Au2In2TeSe3 (P1)

Au2In2TeSe3 was derived from AuInTe2 (P1) by replacing 75% of the Te by Se in an ordered pattern.

Structure relaxed by r2SCAN in our DFT code. Also run on that structure: the hybrid HSE06 (our DFT code). Relaxed separately: PBEsol (our DFT code).

Computing times, on virtual CPUs of a shared AMD EPYC server
Method | k-points | One run
r2SCAN (our DFT code) | 6×4×4 | 2.1 min on 1 CPU
PBEsol (our DFT code) | 6×4×4 | 71 s on 1 CPU
r2SCAN-L (VASP) | 6×4×4 | not given
HSE06 (our DFT code) | 3×2×2 | 52 s on 1 CPU
One run is the wall time to compute the 8-atom cell from scratch, at fixed geometry with those k-points, plus any analysis of its bands, orbitals and charges, which differs between methods.

Spin-orbit coupling is left out of the properties listed below, though the crystal holds Te.

Property | r2SCAN | HSE06 | PBEsol
Band gap (eV) | 1.33 | 1.73 | 0.84
Formation energy (eV/atom) | −0.380 | n/a | −0.231
Volume per atom (Å³) | 28.99 | n/a | 26.93
Mean static permittivity | 12.4 | n/a | n/a
Bulk modulus (GPa) | n/a | n/a | 23
Harmonic-mean electron mass (m_e) | 0.493 | n/a | 0.417

In r2SCAN the gap is indirect; the conduction edge is mainly In s and Se p.

At 0 K, r2SCAN finds no imaginary vibration at the zone centre, though PBEsol finds a vibration that is very soft or unstable. Its r2SCAN energy of mixing from AuInTe2 and AuInSe2 in the P1 structure is +5 meV/atom.

{"space_group": "P1 (No. 1)", "abc_angstrom": [4.437, 7.077, 7.501], "angles": [99.89, 91.21, 90.7], "sites": [["In", "1a", 0.3396, 0.3584, 0.353], ["In", "1a", 0.9799, 0.8079, 0.4723], ["Se", "1a", 0.8396, 0.5039, 0.2123], ["Te", "1a", 0.6758, 0.0489, 0.7462], ["Se", "1a", 0.3591, 0.9829, 0.2721], ["Se", "1a", 0.3336, 0.6003, 0.6608], ["Au", "1a", 0.0317, 0.9977, 0.0083], ["Au", "1a", 0.9769, 0.349, 0.705]]}